Relaxed structures from a DFT study of interstitial N in GeAsSe (Pnna)

They can include metastable forms and reference structures, such as a clean host or a free molecule. Learned potentials proposed many of the starting structures, and made any amorphous part.

A periodic cell (As32Ge32NSe32, charge +3), relaxed in r2SCAN+rVV10:
97
Lattice="10.1717 10.1885 0 10.1717 -10.1885 0 10.1717 0 -11.9088" pbc="T T T"
Se 10.684 -1.556 -10.68
Se 12.505 1.646 -10.682
Se 27.592 1.676 -10.655
Se 25.838 -1.568 -10.645
Se 15.66 -1.548 -10.588
Se 20.805 -1.495 -10.619
Se 17.507 1.643 -10.593
As 19.997 -5.885 -10.459
As 23.362 -4.197 -10.427
As 18.255 -4.131 -10.413
Se 22.829 1.56 -10.446
As 14.965 4.272 -10.357
As 18.326 5.993 -10.381
As 14.957 -5.926 -10.283
As 13.2 -4.202 -10.296
As 20.065 4.237 -10.316
Ge 26.831 -0.004 -9.206
Ge 11.595 0.059 -9.208
Ge 16.594 0.046 -9.112
Ge 21.677 0.041 -9.051
Ge 18.912 -7.563 -9.045
Ge 19.367 -2.47 -8.983
Ge 24.422 -2.537 -8.979
Ge 13.846 2.6 -8.958
Ge 19.474 7.666 -9.012
Ge 14.284 -2.496 -8.892
Ge 18.9 2.598 -8.917
Ge 21.666 -5.046 -8.837
Ge 16.632 5.173 -8.763
Ge 16.646 -4.987 -8.743
Ge 24.049 2.683 -8.747
Ge 21.701 5.125 -8.685
As 8.234 -0.784 -7.661
As 9.921 0.993 -7.649
As 23.295 -0.969 -7.454
As 13.184 -0.785 -7.514
As 18.268 -0.835 -7.515
As 25.111 0.725 -7.518
As 14.94 0.949 -7.514
As 19.994 0.933 -7.485
Se 17.561 -6.632 -7.317
Se 10.629 -3.411 -7.254
Se 20.783 -3.445 -7.332
Se 12.377 3.555 -7.334
Se 17.5 3.585 -7.262
Se 15.656 6.753 -7.283
Se 15.721 -3.428 -7.234
Se 22.571 3.564 -7.129
As 6.181 -0.401 -5.423
Se 12.967 6.604 -4.776
Se 18.145 -3.564 -4.663
Se 13.127 -3.454 -4.736
Se 7.906 -3.25 -4.678
Se 14.89 3.505 -4.725
Se 19.958 3.609 -4.697
Se 14.955 -6.641 -4.617
As 15.73 -0.791 -4.484
As 20.767 -0.83 -4.471
As 12.335 0.917 -4.459
As 22.557 0.884 -4.519
As 17.465 0.964 -4.451
Se 9.481 3.216 -4.478
As 10.586 -0.85 -4.429
As 7.756 1.452 -4.124
N 5.387 -0.926 -3.873
Ge 13.952 5.1 -3.271
Ge 13.993 -4.999 -3.189
Ge 8.879 -4.936 -3.23
Ge 11.259 -7.564 -3.061
Ge 11.653 7.638 -3.092
Ge 11.746 -2.507 -3.048
Ge 16.787 -2.455 -3.025
Ge 6.412 -2.383 -3.018
Ge 16.331 2.631 -3.039
Ge 8.769 5.129 -3.04
Ge 3.888 -0.086 -2.926
Ge 14.058 0.067 -2.875
Ge 11.3 2.452 -2.857
Ge 19.125 0.079 -2.847
Ge 6.101 2.741 -2.829
Ge 9.123 -0.019 -2.637
As 12.316 -5.883 -1.604
As 10.583 -4.124 -1.621
As 15.581 -4.021 -1.561
As 12.326 4.266 -1.596
As 17.362 4.379 -1.642
As 10.564 6.005 -1.599
As 15.543 6.059 -1.624
Se 9.89 -8.53 -1.371
Se 2.966 -1.644 -1.435
Se 13.15 -1.533 -1.393
Se 18.226 -1.531 -1.371
Se 14.914 1.678 -1.369
As 7.119 4.398 -1.368
Se 7.761 -1.395 -1.308
Se 4.829 1.422 -1.345
Se 10.065 1.476 -1.096

A periodic cell (As32Ge32NSe32, charge +3), relaxed in r2SCAN+rVV10:
97
Lattice="10.1717 10.1885 0 10.1717 -10.1885 0 10.1717 0 -11.9088" pbc="T T T"
Se 27.563 1.574 -10.752
Se 20.715 8.56 -10.659
Se 15.592 -1.608 -10.587
Se 20.676 -1.617 -10.633
Se 25.795 -1.641 -10.631
Se 12.364 1.583 -10.577
Se 17.379 1.587 -10.584
Se 22.522 1.552 -10.627
As 18.139 -4.094 -10.458
As 19.949 -5.786 -10.393
As 13.107 -4.228 -10.371
As 19.954 4.19 -10.385
As 25.003 4.191 -10.401
As 18.189 5.918 -10.384
As 14.915 4.139 -10.254
As 23.409 -4.27 -10.242
Ge 26.699 0.005 -9.199
Ge 18.884 -7.739 -9.144
Ge 11.466 -0.071 -9.148
Ge 16.496 -0.009 -9.092
Ge 21.642 -0.043 -9.139
Ge 18.854 2.528 -8.96
Ge 23.913 2.531 -8.961
Ge 19.287 7.624 -8.998
Ge 16.521 -5.09 -8.852
Ge 14.2 -2.58 -8.914
Ge 19.259 -2.514 -8.947
Ge 24.471 -2.54 -8.875
Ge 13.731 2.512 -8.858
Ge 21.604 5.082 -8.776
Ge 21.662 -5.048 -8.701
Ge 16.598 5.063 -8.696
As 8.03 -0.859 -7.593
As 9.783 0.869 -7.604
As 19.958 0.851 -7.559
As 25.069 0.888 -7.56
Se 17.679 -6.598 -7.45
As 13.086 -0.919 -7.489
As 18.183 -0.868 -7.499
As 23.326 -0.861 -7.51
As 14.834 0.833 -7.462
Se 10.498 -3.507 -7.305
Se 15.658 -3.544 -7.289
Se 20.664 -3.479 -7.269
Se 22.52 3.494 -7.291
Se 12.245 3.465 -7.246
Se 17.509 3.467 -7.233
Se 15.694 6.681 -7.221
Se 15.074 -6.543 -4.879
Se 12.762 -3.671 -4.697
Se 18.155 -3.529 -4.592
Se 7.954 -3.427 -4.558
As 22.292 0.739 -4.609
Se 9.726 3.445 -4.612
Se 14.883 3.478 -4.625
Se 19.994 3.708 -4.643
Se 13.051 6.674 -4.618
As 20.576 -1.026 -4.424
As 5.393 -0.865 -4.366
As 10.37 -0.926 -4.377
As 15.593 -0.934 -4.382
As 12.189 0.756 -4.36
As 17.312 0.836 -4.396
As 7.164 0.865 -4.36
Ge 14.124 -5.035 -3.357
Ge 11.106 -7.785 -3.155
Ge 8.885 -4.974 -3.064
Ge 6.126 2.676 -3.105
Ge 8.883 5.06 -3.105
Ge 13.952 5.061 -3.147
Ge 11.416 -2.677 -2.993
Ge 11.164 2.504 -2.951
Ge 11.61 7.595 -2.963
Ge 6.488 -2.509 -2.889
Ge 16.748 -2.545 -2.946
Ge 3.593 0.009 -2.936
Ge 16.251 2.514 -2.939
Ge 13.883 -0.124 -2.783
Ge 18.988 -0.038 -2.803
Ge 8.801 0.022 -2.704
N 10.392 -4.133 -2.131
As 12.747 -6.483 -1.856
As 15.583 -4.197 -1.563
As 7.213 -5.949 -1.467
Se 4.298 1.928 -1.497
As 7.156 4.225 -1.515
As 12.296 4.176 -1.539
As 10.558 5.926 -1.506
As 15.597 5.958 -1.515
Se 9.782 -8.589 -1.37
Se 12.916 -1.813 -1.335
Se 18.116 -1.583 -1.26
Se 2.791 -1.489 -1.319
Se 14.774 1.524 -1.311
Se 9.749 1.611 -1.254
Se 7.826 -1.502 -1.211
As 11.171 -4.616 -0.563

A periodic cell (As16Ge16NSe16, charge +3), relaxed in r2SCAN+rVV10:
49
Lattice="10.1717 0 0 0 10.1885 0 0 0 11.9088" pbc="T T T"
Se 2.187 1.598 1.334
Se 7.354 1.625 1.311
Se 5.489 8.568 1.415
Se 0.221 8.692 1.397
As 9.757 4.285 1.537
As 4.7 4.255 1.613
As 2.996 6.025 1.594
As 8.004 6.015 1.598
Ge 1.3 0.028 2.842
Ge 6.276 0.126 2.764
Ge 3.549 2.594 3.002
Ge 8.717 2.632 2.998
Ge 1.276 5.124 3.114
Ge 9.134 7.6 3.085
Ge 4.064 7.655 3.095
Ge 6.359 5.12 3.216
As 8.079 9.543 4.315
As 4.653 0.923 4.424
As 9.898 1.057 4.45
As 2.92 9.33 4.475
Se 2.095 3.52 4.651
Se 7.307 3.538 4.68
Se 0.401 6.66 4.692
Se 5.45 6.652 4.758
As 7.239 0.29 6.564
As 9.759 8.598 7.136
Se 2.682 6.404 7.215
As 5.356 8.959 7.298
As 2.904 1.599 7.407
Se 8.122 6.618 7.413
Se 4.764 3.182 7.542
Se 9.753 3.417 7.479
N 8.699 10.008 7.657
Ge 1.339 7.583 8.824
Ge 3.739 5.065 8.866
Ge 4.038 0.057 8.973
Ge 1.234 2.606 8.973
Ge 8.989 5.022 9.044
Ge 6.579 7.716 8.969
Ge 8.377 0.55 9.376
Ge 6.432 2.358 9.424
As 5.409 6.079 10.345
Se 2.881 8.667 10.291
Se 0.264 0.968 10.415
As 0.459 6.036 10.53
As 2.142 4.247 10.552
As 7.165 4.378 10.6
Se 7.712 8.873 10.689
Se 4.817 1.375 10.807

A periodic cell (As16Ge16NSe16, atomic moments summing to 0.6 μB), relaxed in r2SCAN+rVV10:
49
Lattice="10.1717 0 0 0 10.1885 0 0 0 11.9088" pbc="T T T"
Se 2.154 1.565 1.322
Se 7.25 1.602 1.336
Se 0.344 8.601 1.32
Se 5.432 8.586 1.282
As 4.728 4.18 1.591
As 9.763 4.187 1.597
As 2.982 5.906 1.581
As 8.034 5.93 1.562
Ge 1.236 10.185 2.827
Ge 6.337 10.171 2.789
Ge 3.586 2.511 2.98
Ge 8.654 2.521 3.034
Ge 4.04 7.632 2.964
Ge 9.113 7.627 2.973
Ge 1.278 5.069 3.178
Ge 6.372 5.078 3.191
As 4.671 0.845 4.414
As 9.728 0.84 4.449
As 2.917 9.281 4.402
As 7.978 9.273 4.402
Se 0.358 6.673 4.646
Se 5.447 6.695 4.643
Se 2.193 3.473 4.654
Se 7.269 3.506 4.704
Se 7.892 6.761 7.134
Se 2.832 6.524 7.234
Se 4.71 3.463 7.344
Se 9.955 3.646 7.286
As 7.201 0.903 7.449
As 5.433 9.333 7.45
As 0.357 9.423 7.384
As 2.149 0.952 7.537
Ge 8.975 5.331 8.639
Ge 1.314 7.617 8.716
Ge 3.804 5.057 8.833
Ge 6.547 7.693 8.882
Ge 8.857 0.021 9.049
Ge 6.189 2.542 8.973
Ge 1.053 2.587 9.014
Ge 3.768 10.13 9.116
N 0.132 6.368 9.491
As 7.346 4.342 10.324
As 5.522 6.009 10.324
As 2.43 3.923 10.516
Se 2.71 8.459 10.497
Se 4.865 1.413 10.641
Se 9.697 1.633 10.568
Se 7.913 8.672 10.558
As 0.842 5.755 11.089

A periodic cell (As16Ge16NSe16, charge +3), relaxed in HSE06:
49
Lattice="10.1717 0 0 0 10.1885 0 0 0 11.9088" pbc="T T T"
Se 0.055 8.782 1.044
Se 2.392 1.365 1.332
Se 7.162 1.675 1.436
As 3.142 5.729 1.371
Se 5.258 8.84 1.362
As 4.901 4.027 1.539
As 8.084 5.874 1.514
As 9.834 4.162 1.564
Ge 1.095 10.111 2.667
Ge 4.019 7.472 2.839
Ge 9.018 7.75 2.761
Ge 6.231 0.124 2.918
Ge 3.74 2.401 2.962
Ge 8.68 2.576 3.036
Ge 1.468 4.994 2.996
Ge 6.432 5.068 3.164
N 4.784 1.033 3.913
As 2.357 8.654 4.214
As 9.739 0.842 4.376
Se 0.651 6.908 4.355
As 7.944 9.306 4.424
Se 5.446 6.694 4.548
Se 2.293 3.396 4.582
Se 7.437 3.65 4.724
As 4.403 1.001 5.651
Se 4.867 3.592 7.12
Se 8.103 6.732 7.122
Se 9.797 3.497 7.181
Se 2.903 6.679 7.186
As 7.284 0.994 7.387
As 0.386 9.239 7.448
As 5.501 9.482 7.432
As 2.063 0.836 7.546
Ge 3.746 5.044 8.638
Ge 8.927 5.128 8.643
Ge 6.571 7.569 8.698
Ge 0.967 2.573 8.896
Ge 6.176 2.604 8.857
Ge 1.545 7.622 8.885
Ge 8.887 10.186 8.999
Ge 3.796 0.049 9.087
As 7.228 4.303 10.246
As 5.439 5.974 10.16
As 2.108 4.22 10.292
As 0.393 5.973 10.265
Se 7.706 8.735 10.408
Se 9.733 1.579 10.514
Se 4.704 1.7 10.48
Se 2.989 8.576 10.514

A periodic cell (As16Ge16NSe16, charge +2, net moment 1 μB), relaxed in HSE06:
49
Lattice="10.1717 0 0 0 10.1885 0 0 0 11.9088" pbc="T T T"
Se 7.154 1.679 1.2
Se 0.379 8.657 1.211
Se 2.235 1.614 1.289
Se 5.55 8.603 1.322
As 9.797 4.52 1.441
As 7.97 6.152 1.432
As 4.771 4.181 1.618
As 3.126 5.978 1.596
Ge 8.767 2.534 2.684
Ge 1.354 10.169 2.724
Ge 6.366 0.092 2.764
Ge 9.126 7.765 2.869
Ge 3.569 2.565 3.002
Ge 4.182 7.673 3.007
Ge 6.46 5.146 3.114
Ge 1.35 5.223 3.111
As 9.837 0.969 4.231
As 8.081 9.436 4.316
As 4.684 0.889 4.391
As 2.969 9.303 4.37
Se 7.678 3.655 4.454
Se 0.338 6.78 4.538
Se 2.062 3.53 4.563
Se 5.572 6.689 4.652
Se 4.748 3.545 7.179
Se 2.571 6.421 7.31
Se 7.997 6.71 7.279
Se 9.903 3.621 7.376
As 1.951 0.712 7.473
As 7.143 0.87 7.491
As 0.164 9.196 7.491
As 5.411 9.282 7.452
Ge 3.809 5.02 8.734
Ge 8.92 5.212 8.824
Ge 6.096 2.59 8.864
Ge 1.184 7.478 8.914
Ge 6.531 7.659 8.897
Ge 0.996 2.4 8.962
Ge 3.643 10.02 9.013
Ge 8.759 10.186 9.118
N 0.112 6.136 9.789
As 5.43 5.996 10.295
Se 4.499 1.604 10.441
As 2.543 3.658 10.39
As 7.187 4.272 10.372
Se 2.701 8.403 10.522
Se 9.686 1.58 10.597
Se 7.799 8.672 10.61
As 1.014 5.569 11.286

A periodic cell (As16Ge16NSe16, charge +1), relaxed in HSE06:
49
Lattice="10.1717 0 0 0 10.1885 0 0 0 11.9088" pbc="T T T"
Se 7.189 1.661 1.22
Se 0.4 8.656 1.239
Se 2.227 1.599 1.282
Se 5.548 8.603 1.319
As 9.803 4.479 1.427
As 7.996 6.128 1.442
As 4.791 4.184 1.593
As 3.13 5.97 1.56
Ge 8.764 2.55 2.73
Ge 1.345 10.185 2.748
Ge 6.372 0.08 2.769
Ge 9.142 7.75 2.88
Ge 3.584 2.564 2.969
Ge 4.167 7.666 2.99
Ge 6.456 5.148 3.115
Ge 1.354 5.206 3.076
As 9.829 0.966 4.269
As 8.083 9.419 4.322
As 4.685 0.897 4.384
As 2.978 9.305 4.372
Se 2.091 3.531 4.543
Se 7.616 3.641 4.489
Se 0.366 6.757 4.534
Se 5.554 6.69 4.644
Se 7.973 6.695 7.199
Se 4.611 3.44 7.309
Se 2.584 6.42 7.309
As 7.14 0.882 7.425
Se 9.924 3.601 7.37
As 5.416 9.283 7.406
As 0.233 9.302 7.475
As 2.028 0.806 7.559
Ge 3.72 5.011 8.819
Ge 8.922 5.229 8.756
Ge 6.526 7.645 8.834
Ge 6.074 2.498 8.92
Ge 1.158 7.514 8.859
Ge 1.006 2.476 9.04
Ge 8.748 0.022 9.068
Ge 3.723 10.017 9.059
N 0.028 6.238 9.727
As 7.19 4.278 10.308
As 5.44 6.002 10.27
As 2.424 3.781 10.542
Se 2.688 8.373 10.495
Se 7.8 8.664 10.537
Se 4.755 1.357 10.56
Se 9.63 1.597 10.588
As 0.965 5.658 11.225

A periodic cell (As16Ge16NSe16, net moment 1 μB), relaxed in HSE06:
49
Lattice="10.1717 0 0 0 10.1885 0 0 0 11.9088" pbc="T T T"
As 3.389 5.692 0.846
Se 7.405 1.408 1.294
Se 0.294 8.661 1.324
Se 2.066 1.631 1.363
As 4.981 3.903 1.427
Se 5.291 8.414 1.409
As 9.942 4.286 1.649
As 8.129 5.94 1.573
N 2.712 6.323 2.437
Ge 1.22 0.003 2.841
Ge 6.305 10.109 2.785
Ge 3.585 2.568 2.921
Ge 8.724 2.517 2.969
Ge 9.11 7.674 2.988
Ge 6.372 5.058 3.072
Ge 3.874 7.591 3.172
Ge 1.374 5.33 3.295
As 9.716 0.84 4.45
As 4.661 0.898 4.363
As 7.955 9.283 4.423
As 2.877 9.381 4.479
Se 7.255 3.47 4.569
Se 2.342 3.649 4.647
Se 5.409 6.544 4.658
Se 0.31 6.825 4.739
Se 9.774 3.503 7.208
Se 2.898 6.694 7.248
Se 4.714 3.448 7.273
Se 7.989 6.707 7.27
As 2.126 0.874 7.513
As 7.217 0.881 7.529
As 0.38 9.318 7.521
As 5.468 9.33 7.513
Ge 3.799 5.076 8.7
Ge 8.893 5.087 8.713
Ge 0.994 2.55 8.879
Ge 1.498 7.644 8.918
Ge 6.582 7.661 8.916
Ge 6.11 2.533 8.964
Ge 3.79 0.009 9.117
Ge 8.879 0 9.124
As 2.099 4.225 10.286
As 7.222 4.241 10.327
As 5.485 5.947 10.267
As 0.385 5.965 10.306
Se 4.684 1.596 10.615
Se 9.755 1.647 10.565
Se 2.906 8.581 10.579
Se 7.954 8.605 10.602

A periodic cell (As16Ge16NSe16, charge -1), relaxed in HSE06:
49
Lattice="10.1717 0 0 0 10.1885 0 0 0 11.9088" pbc="T T T"
Se 2.117 1.538 1.323
As 9.809 4.247 1.32
Se 0.343 8.604 1.288
Se 5.451 8.612 1.272
Se 7.271 1.6 1.368
As 3.084 5.891 1.523
As 8.023 5.913 1.478
As 4.759 4.116 1.581
Ge 1.222 10.149 2.833
Ge 6.356 10.182 2.789
Ge 4.101 7.607 2.934
Ge 9.099 7.602 2.893
Ge 3.556 2.483 2.955
Ge 8.788 2.554 2.984
Ge 1.284 5.06 2.987
Ge 6.43 5.013 3.146
As 4.649 0.824 4.378
As 9.714 0.784 4.449
As 2.937 9.234 4.354
As 7.99 9.227 4.358
Se 2.102 3.475 4.539
Se 0.369 6.617 4.507
Se 5.522 6.661 4.576
Se 7.291 3.445 4.651
Se 7.927 6.766 7.134
Se 2.72 6.471 7.243
Se 4.657 3.472 7.333
As 7.181 0.941 7.431
Se 9.926 3.689 7.373
As 0.351 9.438 7.388
As 5.415 9.403 7.428
As 2.128 0.979 7.568
Ge 8.963 5.384 8.726
Ge 1.261 7.604 8.746
Ge 3.747 5.049 8.83
Ge 6.525 7.724 8.802
Ge 6.15 2.575 8.944
Ge 8.836 0.05 9.012
Ge 1.038 2.606 9.059
Ge 3.753 10.136 9.118
N 0.08 6.419 9.593
As 7.263 4.383 10.297
As 5.472 6.066 10.257
Se 2.751 8.364 10.45
As 2.404 3.966 10.541
Se 7.847 8.712 10.491
Se 4.852 1.446 10.597
Se 9.668 1.623 10.564
As 0.989 5.909 11.164

A periodic cell (As16Ge16NSe16, charge -2, net moment 1 μB), relaxed in HSE06:
49
Lattice="10.1717 0 0 0 10.1885 0 0 0 11.9088" pbc="T T T"
As 3.179 5.42 0.869
Se 7.353 1.387 1.298
As 4.937 3.896 1.446
Se 5.218 8.488 1.356
Se 0.3 8.716 1.369
Se 2.041 1.65 1.473
As 10.006 4.401 1.549
As 8.125 5.986 1.502
N 2.72 6.378 2.419
Ge 6.279 10.106 2.796
Ge 8.805 2.503 2.891
Ge 1.213 0.007 2.952
Ge 3.622 2.562 2.993
Ge 6.404 5.053 3.011
Ge 9.087 7.678 2.974
Ge 3.891 7.611 3.118
Ge 1.392 5.375 3.221
As 4.654 0.854 4.435
As 7.927 9.254 4.431
As 9.655 0.804 4.527
Se 7.319 3.497 4.515
As 2.897 9.322 4.524
Se 2.322 3.704 4.637
Se 5.465 6.575 4.588
Se 0.274 6.816 4.717
Se 9.698 3.497 7.241
Se 4.75 3.505 7.322
Se 2.908 6.698 7.26
Se 8.043 6.665 7.306
As 0.394 9.33 7.414
As 2.136 0.869 7.462
As 7.218 0.929 7.524
As 5.501 9.351 7.476
Ge 1.016 2.548 8.828
Ge 3.801 5.119 8.757
Ge 8.885 5.067 8.816
Ge 1.448 7.637 8.915
Ge 6.579 7.652 8.89
Ge 6.116 2.551 9.011
Ge 8.912 10.182 9.047
Ge 3.793 10.179 9.079
As 2.133 4.156 10.293
As 7.157 4.28 10.415
As 0.431 5.895 10.385
As 5.445 6.042 10.365
Se 9.815 1.596 10.522
Se 2.949 8.55 10.547
Se 8.002 8.604 10.544
Se 4.685 1.551 10.615

A periodic cell (As16Ge16NSe16, charge -3), relaxed in HSE06:
49
Lattice="10.1717 0 0 0 10.1885 0 0 0 11.9088" pbc="T T T"
Se 7.208 1.563 1.182
As 5.025 4.074 1.244
Se 5.495 8.687 1.223
Se 1.922 1.647 1.399
As 9.734 4.295 1.428
As 3.199 5.707 1.379
As 8.074 6.063 1.471
Se 0.47 8.655 1.497
Ge 6.346 0.066 2.759
Ge 8.81 2.404 2.802
Ge 3.39 2.914 2.824
N 2.645 4.678 2.797
Ge 4.062 7.635 2.779
Ge 6.436 5.058 2.975
Ge 9.158 7.608 3.001
Ge 1.219 0.101 3.053
Ge 0.92 4.634 3.459
As 4.659 1.119 4.235
As 3.125 9.386 4.319
Se 7.331 3.47 4.441
As 7.904 9.196 4.375
Se 5.398 6.578 4.457
As 9.628 0.746 4.706
Se 0.276 6.545 4.696
Se 1.695 2.913 4.88
As 0.48 9.489 7.06
Se 9.758 3.546 7.341
Se 4.704 3.566 7.337
Se 8.053 6.604 7.296
As 2.263 0.933 7.441
As 7.148 0.948 7.44
Se 2.745 6.695 7.391
As 5.485 9.309 7.488
Ge 3.745 5.147 8.813
Ge 8.981 10.171 8.776
Ge 1.096 2.541 8.877
Ge 8.944 5.101 8.917
Ge 6.628 7.642 8.87
Ge 6.106 2.569 8.968
Ge 1.274 7.76 9.071
Ge 3.799 10.116 9.122
As 5.477 6.044 10.336
Se 9.845 1.452 10.417
As 2.174 4.122 10.414
As 7.162 4.273 10.399
Se 8.153 8.619 10.39
Se 4.739 1.526 10.601
As 0.454 5.827 10.557
Se 3.074 8.486 10.633

A periodic cell (As16Ge16NSe16, charge +3), relaxed in DD-RSH-CAM:
49
Lattice="10.1717 0 0 0 10.1885 0 0 0 11.9088" pbc="T T T"
Se 0.049 8.789 1.039
Se 2.391 1.368 1.329
Se 7.157 1.675 1.443
As 3.146 5.725 1.363
Se 5.257 8.847 1.362
As 4.903 4.018 1.536
As 8.085 5.873 1.507
As 9.837 4.159 1.559
Ge 1.093 10.115 2.664
Ge 4.024 7.471 2.836
Ge 9.018 7.752 2.761
Ge 6.218 0.129 2.927
Ge 3.743 2.39 2.963
Ge 8.679 2.576 3.039
Ge 1.472 4.994 2.997
Ge 6.432 5.066 3.164
N 4.776 1.028 3.913
As 2.359 8.655 4.213
As 9.737 0.84 4.384
Se 0.653 6.91 4.354
As 7.936 9.304 4.431
Se 5.45 6.696 4.549
Se 2.295 3.39 4.581
Se 7.439 3.652 4.729
As 4.405 1.003 5.649
Se 4.864 3.59 7.119
Se 8.104 6.735 7.123
Se 9.795 3.499 7.177
Se 2.905 6.681 7.183
As 7.28 0.996 7.378
As 0.387 9.238 7.436
As 5.498 9.478 7.427
As 2.069 0.834 7.542
Ge 3.747 5.046 8.638
Ge 8.928 5.128 8.643
Ge 6.572 7.569 8.701
Ge 0.968 2.577 8.893
Ge 6.174 2.605 8.858
Ge 1.548 7.623 8.883
Ge 8.887 10.185 8.994
Ge 3.799 0.046 9.092
As 5.439 5.976 10.168
As 2.11 4.22 10.299
As 7.23 4.302 10.255
As 0.393 5.975 10.271
Se 7.709 8.737 10.41
Se 9.734 1.578 10.51
Se 4.703 1.702 10.483
Se 2.988 8.574 10.518

A periodic cell (As16Ge16NSe16, charge +2, net moment 1 μB), relaxed in DD-RSH-CAM:
49
Lattice="10.1717 0 0 0 10.1885 0 0 0 11.9088" pbc="T T T"
Se 7.154 1.68 1.2
Se 0.379 8.658 1.21
Se 2.231 1.615 1.288
Se 5.551 8.603 1.32
As 9.796 4.522 1.435
As 7.968 6.153 1.425
As 4.773 4.176 1.612
As 3.124 5.975 1.589
Ge 8.768 2.533 2.685
Ge 1.352 10.169 2.725
Ge 6.366 0.091 2.765
Ge 9.127 7.764 2.869
Ge 3.566 2.565 3.003
Ge 4.183 7.673 3.005
Ge 6.46 5.144 3.114
Ge 1.349 5.221 3.113
As 9.838 0.97 4.241
As 8.081 9.434 4.324
As 4.683 0.888 4.397
As 2.968 9.3 4.376
Se 7.68 3.654 4.456
Se 0.339 6.78 4.542
Se 2.061 3.53 4.567
Se 5.573 6.687 4.652
Se 4.746 3.545 7.178
Se 2.57 6.422 7.306
Se 8.002 6.71 7.279
Se 9.9 3.621 7.377
As 5.412 9.282 7.446
As 1.95 0.712 7.465
As 7.144 0.872 7.484
As 0.162 9.193 7.484
Ge 3.811 5.024 8.732
Ge 8.929 5.216 8.828
Ge 6.095 2.591 8.865
Ge 1.181 7.472 8.911
Ge 6.535 7.659 8.898
Ge 0.994 2.4 8.963
Ge 3.642 10.019 9.013
Ge 8.759 10.187 9.118
N 0.114 6.139 9.788
As 5.43 5.999 10.302
Se 4.5 1.603 10.442
As 2.541 3.664 10.394
As 7.191 4.274 10.377
Se 2.696 8.4 10.519
Se 9.684 1.582 10.599
Se 7.803 8.673 10.612
As 1.011 5.57 11.28

A periodic cell (As16Ge16NSe16, charge +1), relaxed in DD-RSH-CAM:
49
Lattice="10.1717 0 0 0 10.1885 0 0 0 11.9088" pbc="T T T"
Se 7.19 1.66 1.218
Se 0.401 8.655 1.239
Se 2.223 1.6 1.28
Se 5.551 8.604 1.316
As 9.801 4.48 1.421
As 7.994 6.131 1.435
As 4.793 4.18 1.586
As 3.129 5.967 1.551
Ge 8.764 2.55 2.73
Ge 1.343 10.185 2.75
Ge 6.372 0.08 2.769
Ge 9.142 7.751 2.881
Ge 3.581 2.563 2.968
Ge 4.168 7.665 2.986
Ge 6.456 5.148 3.114
Ge 1.354 5.206 3.077
As 9.829 0.97 4.276
As 8.082 9.419 4.33
As 4.683 0.897 4.39
As 2.978 9.303 4.378
Se 2.087 3.529 4.544
Se 7.619 3.642 4.489
Se 0.366 6.757 4.535
Se 5.554 6.689 4.644
Se 7.979 6.697 7.201
Se 4.609 3.438 7.31
Se 2.581 6.418 7.307
As 7.141 0.884 7.417
Se 9.924 3.606 7.374
As 5.417 9.282 7.4
As 0.234 9.298 7.47
As 2.029 0.806 7.553
Ge 3.722 5.013 8.818
Ge 8.93 5.235 8.762
Ge 6.53 7.646 8.834
Ge 6.074 2.498 8.921
Ge 1.155 7.506 8.857
Ge 1.006 2.476 9.041
Ge 8.749 0.022 9.067
Ge 3.723 10.014 9.06
N 0.029 6.24 9.73
As 7.193 4.28 10.314
As 5.441 6.005 10.276
As 2.423 3.785 10.548
Se 2.683 8.367 10.491
Se 7.802 8.666 10.54
Se 4.756 1.355 10.563
Se 9.628 1.599 10.588
As 0.959 5.659 11.223

A periodic cell (As16Ge16NSe16, net moment 1 μB), relaxed in DD-RSH-CAM:
49
Lattice="10.1717 0 0 0 10.1885 0 0 0 11.9088" pbc="T T T"
As 3.384 5.695 0.85
Se 7.405 1.405 1.292
Se 0.294 8.662 1.322
Se 2.064 1.63 1.364
As 4.977 3.905 1.424
Se 5.288 8.409 1.407
As 9.949 4.285 1.644
As 8.132 5.94 1.566
N 2.713 6.326 2.436
Ge 1.219 0.002 2.842
Ge 6.304 10.105 2.785
Ge 3.583 2.567 2.923
Ge 8.724 2.516 2.968
Ge 9.113 7.673 2.988
Ge 6.374 5.059 3.071
Ge 3.871 7.583 3.171
Ge 1.384 5.337 3.292
As 4.661 0.896 4.37
As 7.954 9.281 4.428
As 9.716 0.84 4.457
As 2.876 9.376 4.484
Se 7.255 3.469 4.569
Se 2.343 3.655 4.648
Se 5.407 6.542 4.659
Se 0.316 6.827 4.739
Se 9.773 3.504 7.206
Se 2.898 6.693 7.245
Se 4.714 3.448 7.27
Se 7.99 6.706 7.269
As 2.126 0.875 7.508
As 7.217 0.882 7.523
As 0.379 9.317 7.514
As 5.467 9.329 7.506
Ge 3.799 5.076 8.7
Ge 8.892 5.087 8.713
Ge 0.991 2.551 8.879
Ge 1.5 7.644 8.917
Ge 6.584 7.662 8.916
Ge 6.108 2.534 8.964
Ge 3.79 0.01 9.117
Ge 8.879 0.001 9.123
As 2.099 4.225 10.292
As 7.222 4.241 10.334
As 5.483 5.949 10.273
As 0.385 5.967 10.311
Se 4.682 1.597 10.617
Se 9.754 1.648 10.567
Se 2.909 8.58 10.579
Se 7.955 8.607 10.604
